Relaxed structures: W4PtCuAl10

In W4PtCuAl10, one Al atom in 20 (next to 6 Al, 1 Cu, 1 Pt and 4 W) was replaced by Zn, Ge or Sn. All runs used one cell of 32 atoms, in which the atoms and the lattice relaxed.

W4PtCuAl10 (Fmmm), relaxed in r2SCAN (our DFT code):
{"group": "Fmmm", "cell": {"a": 7.589, "b": 7.594, "c": 16.432}, "sites": [["Al", "8f", 0.25, 0.25, 0.25], ["Al", "16m", 0, 0.2496, 0.1207], ["Al", "16n", 0.2495, 0, 0.1208], ["Cu", "4a", 0, 0, 0], ["Pt", "4b", 0, 0, 0.5], ["W", "8e", 0.25, 0.25, 0], ["W", "8i", 0, 0, 0.2509]]}

W4PtCuAl10 (Fmmm), relaxed in PBEsol (our DFT code):
{"group": "Fmmm", "cell": {"a": 7.574, "b": 7.578, "c": 16.427}, "sites": [["Al", "8f", 0.25, 0.25, 0.25], ["Al", "16m", 0, 0.2495, 0.1206], ["Al", "16n", 0.2494, 0, 0.1206], ["Cu", "4a", 0, 0, 0], ["Pt", "4b", 0, 0, 0.5], ["W", "8e", 0.25, 0.25, 0], ["W", "8i", 0, 0, 0.2511]]}

W4PtCuAl10 (Fmmm), relaxed in BEEF-vdW (VASP):
{"group": "Fmmm", "cell": {"a": 7.645, "b": 7.648, "c": 16.548}, "sites": [["Al", "8f", 0.25, 0.25, 0.25], ["Al", "16m", 0, 0.2496, 0.121], ["Al", "16n", 0.2494, 0, 0.1211], ["Cu", "4a", 0, 0, 0], ["Pt", "4b", 0, 0, 0.5], ["W", "8e", 0.25, 0.25, 0], ["W", "8i", 0, 0, 0.251]]}

W4PtCuAl10 (Fmmm), relaxed in HSE06 (our DFT code):
{"group": "Fmmm", "cell": {"a": 7.581, "b": 7.588, "c": 16.48}, "sites": [["Al", "8f", 0.25, 0.25, 0.25], ["Al", "16m", 0, 0.2499, 0.3799], ["Al", "16n", 0.2499, 0, 0.1201], ["Cu", "4a", 0, 0, 0], ["Pt", "4b", 0, 0, 0.5], ["W", "8e", 0.25, 0.25, 0], ["W", "8i", 0, 0, 0.2511]]}

Zn substituting for Al (next to 6 Al, 1 Cu, 1 Pt and 4 W) in W4PtCuAl10 (Fmmm), 1 in 20, relaxed in r2SCAN (our DFT code):
32
Lattice="5.3445 5.3445 0 5.358 -5.358 -0.0002 -2.6721 -2.6724 -8.2496" pbc="T T T"
W -0.008 -2.681 -8.233
W 2.681 0.008 -8.233
Al 1.345 -4.011 -6.253
Al 4.017 -4.017 -6.255
Al 4.011 -1.345 -6.253
Al 6.692 -1.347 -6.259
Al 4.013 -6.7 -6.246
Al 6.7 -4.013 -6.246
Al 1.345 -1.345 -6.243
Al 4.006 1.338 -6.239
W 5.373 -0.028 -4.171
Al 2.688 -5.345 -4.113
W 2.672 -2.672 -4.106
Al 5.345 -2.688 -4.113
W 8.004 -2.66 -4.133
W 0.005 -0.005 -4.143
Al 2.69 0.013 -4.092
Al 5.331 2.655 -4.092
Al 4.029 -4.029 -1.995
Al 1.328 -1.328 -1.994
Al 4.022 -1.311 -1.994
Al 6.683 -1.339 -2.008
Al 1.372 1.347 -1.996
Zn 4.037 1.308 -2.045
Al 6.655 1.323 -1.994
Al 3.998 3.973 -1.996
Cu 5.354 -5.354 -0.012
Pt 2.681 -2.681 -0.026
W 5.361 -2.677 -0.003
Cu 5.345 -0.001 -0.009
W 8.021 -0.016 -0.003
Pt 2.69 2.654 0

Zn substituting for Al (next to 6 Al, 1 Cu, 1 Pt and 4 W) in W4PtCuAl10 (Fmmm), 1 in 20, relaxed in PBEsol (our DFT code):
32
Lattice="5.3324 5.3324 0 5.349 -5.349 -0.0001 -2.6661 -2.6663 -8.2436" pbc="T T T"
W -0.007 -2.675 -8.224
W 2.675 0.007 -8.224
Al 1.343 -4.004 -6.251
Al 4.01 -4.01 -6.253
Al 4.004 -1.343 -6.251
Al 6.679 -1.346 -6.257
Al 4.007 -6.687 -6.243
Al 6.687 -4.007 -6.243
Al 1.343 -1.343 -6.24
Al 3.999 1.334 -6.237
W 5.363 -0.03 -4.17
Al 2.685 -5.333 -4.108
W 2.665 -2.665 -4.101
Al 5.333 -2.685 -4.108
W 7.988 -2.655 -4.127
W 0.006 -0.006 -4.141
Al 2.686 0.015 -4.084
Al 5.318 2.646 -4.084
Al 4.023 -4.023 -1.99
Al 1.326 -1.326 -1.989
Al 4.016 -1.306 -1.988
Al 6.67 -1.338 -2.003
Al 1.369 1.342 -1.991
Zn 4.028 1.305 -2.038
Al 6.639 1.316 -1.988
Al 3.99 3.963 -1.991
Cu 5.345 -5.345 -0.013
Pt 2.678 -2.678 -0.043
W 5.352 -2.673 0
Cu 5.334 -0.001 -0.015
W 8.005 -0.019 0
Pt 2.684 2.648 -0.015

Zn substituting for Al (next to 6 Al, 1 Cu, 1 Pt and 4 W) in W4PtCuAl10 (Fmmm), 1 in 20, relaxed in BEEF-vdW (VASP):
32
Lattice="5.385 5.385 0 5.4003 -5.4003 -0.0005 -2.6921 -2.6929 -8.3101" pbc="T T T"
W -0.013 -2.707 -8.288
W 2.707 0.013 -8.288
Al 4.045 -6.751 -6.286
Al 1.355 -4.044 -6.296
Al 4.048 -4.048 -6.296
Al 6.751 -4.045 -6.286
Al 1.356 -1.356 -6.287
Al 4.044 -1.355 -6.296
Al 6.744 -1.359 -6.302
Al 4.037 1.348 -6.279
W 8.064 -2.679 -4.163
W 0.005 -0.005 -4.175
W 5.417 -0.031 -4.206
Al 2.711 -5.385 -4.143
W 2.692 -2.692 -4.136
Al 5.385 -2.711 -4.143
Al 2.71 0.013 -4.124
Al 5.372 2.675 -4.124
Zn 4.07 1.315 -2.057
Al 4.063 -4.063 -2.015
Al 1.338 -1.338 -2.015
Al 4.052 -1.329 -2.014
Al 6.734 -1.349 -2.026
Al 6.714 1.333 -2.014
Al 1.377 1.356 -2.013
Al 4.029 4.008 -2.013
Cu 5.395 -5.395 -0.01
Pt 2.707 -2.707 -0.044
W 5.405 -2.698 -0.001
Cu 5.386 -0.001 -0.007
W 8.083 -0.02 -0.001
Pt 2.713 2.672 -0.003

Zn substituting for Al (next to 6 Al, 1 Cu, 1 Pt and 4 W) in W4PtCuAl10 (Fmmm), 1 in 20, relaxed in HSE06 (our DFT code):
32
Lattice="5.3404 5.3404 0 5.3514 -5.3514 -0.0004 -2.6699 -2.6705 -8.2806" pbc="T T T"
W -0.013 -2.682 -8.259
W 2.682 0.013 -8.259
Al 4.009 -6.69 -6.275
Al 1.34 -4.009 -6.285
Al 4.015 -4.015 -6.289
Al 6.69 -4.009 -6.275
Al 1.341 -1.341 -6.274
Al 4.009 -1.34 -6.285
Al 6.682 -1.342 -6.29
Al 4.005 1.336 -6.268
W 0.003 -0.003 -4.163
W 5.367 -0.026 -4.192
Al 2.683 -5.339 -4.128
W 2.669 -2.669 -4.12
Al 5.339 -2.683 -4.128
W 7.995 -2.655 -4.148
Al 2.685 0.013 -4.104
Al 5.327 2.655 -4.104
Al 4.025 -4.025 -1.994
Al 1.325 -1.325 -1.994
Al 4.012 -1.318 -1.993
Al 6.676 -1.335 -2.008
Al 1.372 1.35 -1.995
Zn 4.035 1.306 -2.043
Al 6.658 1.328 -1.993
Al 3.991 3.968 -1.995
Cu 5.346 -5.346 -0.009
Pt 2.678 -2.678 -0.039
W 5.356 -2.674 -0.001
Cu 5.34 0 -0.014
W 8.014 -0.016 -0.001
Pt 2.693 2.647 -0.009

Ge substituting for Al (next to 6 Al, 1 Cu, 1 Pt and 4 W) in W4PtCuAl10 (Fmmm), 1 in 20, relaxed in r2SCAN (our DFT code):
32
Lattice="5.3689 5.3689 0 5.3713 -5.3713 -0.0058 -2.68 -2.6889 -8.2349" pbc="T T T"
Cu 2.709 2.66 -8.217
Cu 2.729 -2.729 -8.113
Pt 5.318 0.051 -7.99
Pt 5.32 -5.32 -7.908
Al 4.004 -6.737 -6.271
Al 1.358 -4.029 -6.27
Al 6.737 -4.004 -6.271
Al 1.357 -1.357 -6.253
Al 4.029 -1.358 -6.27
Al 6.721 -1.352 -6.281
Al 4.009 1.36 -6.286
Al 4.007 -4.007 -6.225
Al 2.681 -5.383 -4.16
Al 0.02 -2.674 -4.223
Al 5.383 -2.681 -4.16
Al 2.674 -0.02 -4.223
W 2.687 -2.687 -4.11
W 0.007 -0.007 -4.112
W 5.362 0.007 -4.121
W 2.7 2.669 -4.113
Al 4.031 -4.031 -2.005
Al 1.356 -1.356 -1.974
Al 4.022 -1.372 -1.999
Al 6.724 -1.355 -1.983
Al 1.348 1.343 -1.993
Ge 4.032 1.337 -2.043
Al 6.741 1.347 -1.999
Al 4.026 4.021 -1.993
W 5.354 -2.702 -0.058
W 8.071 0.015 -0.058
W 2.758 0.052 -0.081
W 5.317 2.611 -0.081

Ge substituting for Al (next to 6 Al, 1 Cu, 1 Pt and 4 W) in W4PtCuAl10 (Fmmm), 1 in 20, relaxed in PBEsol (our DFT code):
32
Lattice="5.3589 5.3589 0 5.3595 -5.3595 -0.0078 -2.6735 -2.6854 -8.2292" pbc="T T T"
Cu 2.708 2.651 -8.206
Cu 2.73 -2.73 -8.111
Pt 5.294 0.065 -7.982
Pt 5.298 -5.298 -7.92
Al 3.998 -6.724 -6.273
Al 1.356 -4.02 -6.266
Al 6.724 -3.998 -6.273
Al 1.353 -1.353 -6.251
Al 4.02 -1.356 -6.266
Al 6.707 -1.348 -6.281
Al 3.997 1.362 -6.282
Al 3.996 -3.996 -6.223
Al 2.676 -5.374 -4.157
Al 0.021 -2.669 -4.206
Al 5.374 -2.676 -4.157
Al 2.669 -0.021 -4.206
W 2.682 -2.682 -4.109
W 0.009 -0.009 -4.113
W 5.352 0.006 -4.123
W 2.697 2.662 -4.113
Al 4.025 -4.025 -2.007
Al 1.356 -1.356 -1.963
Al 4.017 -1.37 -1.999
Al 6.712 -1.353 -1.978
Al 1.349 1.339 -1.988
Ge 4.025 1.333 -2.044
Al 6.729 1.342 -1.999
Al 4.02 4.01 -1.988
W 5.335 -2.703 -0.063
W 8.062 0.024 -0.063
W 2.767 0.058 -0.086
W 5.301 2.592 -0.086

Ge substituting for Al (next to 6 Al, 1 Cu, 1 Pt and 4 W) in W4PtCuAl10 (Fmmm), 1 in 20, relaxed in BEEF-vdW (VASP):
32
Lattice="5.4094 5.4094 0 5.4109 -5.4109 -0.006 -2.7001 -2.7093 -8.2936" pbc="T T T"
Cu 2.735 2.674 -8.274
Cu 2.756 -2.756 -8.185
Pt 5.352 -5.352 -7.964
Pt 5.348 0.061 -8.027
Al 4.033 -6.787 -6.311
Al 1.371 -4.057 -6.307
Al 4.033 -4.033 -6.265
Al 6.787 -4.033 -6.311
Al 1.367 -1.367 -6.298
Al 4.057 -1.371 -6.307
Al 6.772 -1.362 -6.32
Al 4.034 1.375 -6.316
Al 2.7 -5.423 -4.192
Al 0.021 -2.693 -4.247
Al 5.423 -2.7 -4.192
Al 2.693 -0.021 -4.247
W 5.404 0.006 -4.155
W 2.707 -2.707 -4.141
W 0.006 -0.006 -4.146
W 2.719 2.691 -4.145
Ge 4.059 1.351 -2.057
Al 4.06 -4.06 -2.027
Al 1.37 -1.37 -1.993
Al 4.054 -1.385 -2.018
Al 6.778 -1.368 -2
Al 1.354 1.351 -2.013
Al 6.794 1.356 -2.018
Al 4.058 4.055 -2.013
W 5.388 -2.731 -0.064
W 8.14 0.021 -0.064
W 2.781 0.052 -0.085
W 5.357 2.629 -0.085

Ge substituting for Al (next to 6 Al, 1 Cu, 1 Pt and 4 W) in W4PtCuAl10 (Fmmm), 1 in 20, relaxed in HSE06 (our DFT code):
32
Lattice="5.3631 5.3631 0 5.3687 -5.3687 -0.0037 -2.6787 -2.6844 -8.2529" pbc="T T T"
Cu 2.703 2.66 -8.251
Cu 2.721 -2.721 -8.171
Pt 5.319 0.044 -7.968
Pt 5.325 -5.325 -7.913
Al 4.003 -6.73 -6.292
Al 1.36 -4.021 -6.292
Al 4.004 -4.004 -6.254
Al 6.73 -4.003 -6.292
Al 1.355 -1.355 -6.278
Al 4.021 -1.36 -6.292
Al 6.717 -1.353 -6.305
Al 4.003 1.361 -6.303
Al 2.678 -5.379 -4.17
Al 0.021 -2.67 -4.223
Al 5.379 -2.678 -4.17
Al 2.67 -0.021 -4.223
W 2.687 -2.687 -4.12
W 0.003 -0.003 -4.122
W 5.356 0.007 -4.126
W 2.697 2.666 -4.122
Al 4.026 -4.026 -1.996
Al 1.359 -1.359 -1.973
Al 4.015 -1.377 -1.99
Al 6.721 -1.358 -1.977
Al 1.347 1.346 -1.99
Ge 4.023 1.34 -2.032
Al 6.74 1.348 -1.99
Al 4.017 4.016 -1.99
W 5.354 -2.701 -0.058
W 2.745 0.044 -0.08
W 8.065 0.009 -0.058
W 5.319 2.618 -0.08

Sn substituting for Al (next to 6 Al, 1 Cu, 1 Pt and 4 W) in W4PtCuAl10 (Fmmm), 1 in 20, relaxed in r2SCAN (our DFT code):
32
Lattice="5.3987 5.3987 0 5.39 -5.39 0.0002 -2.6995 -2.6992 -8.2794" pbc="T T T"
Cu 2.699 2.7 -8.241
Cu 2.717 -2.717 -8.148
Pt 5.39 0.008 -8.005
Pt 5.372 -5.372 -7.919
Al 4.004 -6.756 -6.297
Al 1.364 -4.047 -6.302
Al 4.023 -4.023 -6.271
Al 6.756 -4.004 -6.297
Al 1.367 -1.367 -6.307
Al 4.047 -1.364 -6.302
Al 6.754 -1.355 -6.304
Al 4.032 1.366 -6.3
Al 0.019 -2.679 -4.297
Al 2.679 -0.019 -4.297
Al 2.69 -5.391 -4.195
Al 5.391 -2.69 -4.195
W 8.076 -2.677 -4.159
W 5.407 -0.009 -4.171
W 5.388 -5.388 -4.133
W 2.697 -2.697 -4.127
Al 4.047 -4.047 -1.999
Al 6.684 -4.04 -2.005
Al 4.009 -1.433 -1.986
Al 1.345 -1.345 -2.011
Al 6.743 -1.344 -1.998
Al 9.439 -1.286 -2.005
Sn 4.052 1.346 -2.035
Al 6.832 1.39 -1.986
W 5.396 -2.699 -0.052
W 8.098 0.003 -0.052
W 2.683 0 -0.037
W 5.399 2.716 -0.037

Sn substituting for Al (next to 6 Al, 1 Cu, 1 Pt and 4 W) in W4PtCuAl10 (Fmmm), 1 in 20, relaxed in PBEsol (our DFT code):
32
Lattice="5.3846 5.3846 0 5.3786 -5.3786 -0.0003 -2.6921 -2.6925 -8.2765" pbc="T T T"
Cu 2.692 2.692 -8.233
Cu 2.712 -2.712 -8.147
Pt 5.377 0.008 -7.997
Pt 5.359 -5.359 -7.926
Al 3.998 -6.743 -6.297
Al 1.363 -4.035 -6.302
Al 4.014 -4.014 -6.272
Al 6.743 -3.998 -6.297
Al 1.364 -1.364 -6.308
Al 4.035 -1.363 -6.302
Al 6.74 -1.355 -6.304
Al 4.021 1.364 -6.298
Al 0.02 -2.672 -4.28
Al 2.672 -0.02 -4.28
Al 2.685 -5.38 -4.19
Al 5.38 -2.685 -4.19
W 8.057 -2.672 -4.16
W 5.396 -0.012 -4.175
W 5.375 -5.375 -4.137
W 2.694 -2.694 -4.126
Al 4.04 -4.04 -1.998
Al 6.673 -4.03 -2.003
Al 3.998 -1.432 -1.983
Al 1.341 -1.341 -2.01
Al 6.726 -1.341 -1.995
Al 9.414 -1.288 -2.003
Sn 4.045 1.34 -2.037
Al 6.817 1.387 -1.983
W 5.382 -2.697 -0.056
W 8.081 0.002 -0.056
W 2.676 -0.001 -0.042
W 5.385 2.709 -0.042

Sn substituting for Al (next to 6 Al, 1 Cu, 1 Pt and 4 W) in W4PtCuAl10 (Fmmm), 1 in 20, relaxed in BEEF-vdW (VASP):
32
Lattice="5.4386 5.4386 0 5.4302 -5.4302 0.0015 -2.7204 -2.7182 -8.3408" pbc="T T T"
Cu 8.146 -2.707 -8.302
Cu 2.736 -2.736 -8.219
Pt 5.416 -5.416 -7.97
Pt 5.435 0.004 -8.044
Al 4.032 -6.808 -6.337
Al 1.376 -4.074 -6.341
Al 4.051 -4.051 -6.313
Al 6.808 -4.032 -6.337
Al 1.38 -1.38 -6.35
Al 4.074 -1.376 -6.341
Al 6.807 -1.368 -6.343
Al 4.059 1.379 -6.338
Al 0.018 -2.698 -4.322
Al 2.698 -0.018 -4.322
Al 2.71 -5.43 -4.224
W 5.425 -5.425 -4.168
W 2.719 -2.719 -4.157
Al 5.43 -2.71 -4.224
W 8.131 -2.693 -4.192
W 5.45 -0.011 -4.207
Sn 4.078 1.36 -2.051
Al 4.073 -4.073 -2.017
Al 6.728 -4.07 -2.025
Al 1.356 -1.356 -2.033
Al 4.038 -1.445 -2.004
Al 6.794 -1.356 -2.017
Al 9.509 -1.29 -2.025
Al 6.883 1.401 -2.004
W 5.437 -2.719 -0.058
W 8.158 0.002 -0.058
W 2.696 -0.006 -0.041
W 5.444 2.743 -0.041

Sn substituting for Al (next to 6 Al, 1 Cu, 1 Pt and 4 W) in W4PtCuAl10 (Fmmm), 1 in 20, relaxed in HSE06 (our DFT code):
32
Lattice="5.3941 5.3941 0 5.3847 -5.3847 0.0015 -2.6982 -2.6959 -8.2974" pbc="T T T"
Cu 2.696 2.698 -8.279
Cu 2.712 -2.712 -8.203
Pt 5.386 0.009 -7.997
Pt 5.369 -5.369 -7.927
Al 4 -6.75 -6.321
Al 1.362 -4.041 -6.324
Al 4.018 -4.018 -6.296
Al 6.75 -4 -6.321
Al 1.365 -1.365 -6.329
Al 4.041 -1.362 -6.324
Al 6.748 -1.354 -6.326
Al 4.027 1.367 -6.324
Al 0.02 -2.673 -4.298
Al 2.673 -0.02 -4.298
Al 2.684 -5.387 -4.202
Al 5.387 -2.684 -4.202
W 8.073 -2.679 -4.168
W 5.396 -0.002 -4.18
W 5.379 -5.379 -4.139
W 2.696 -2.696 -4.134
Al 4.04 -4.04 -1.991
Al 6.68 -4.032 -1.997
Al 3.999 -1.435 -1.976
Al 1.345 -1.345 -2.003
Al 6.739 -1.344 -1.991
Al 9.426 -1.286 -1.997
Sn 4.046 1.348 -2.033
Al 6.829 1.395 -1.976
W 5.391 -2.696 -0.051
W 8.09 0.004 -0.051
W 2.683 -0.001 -0.036
W 5.395 2.711 -0.036
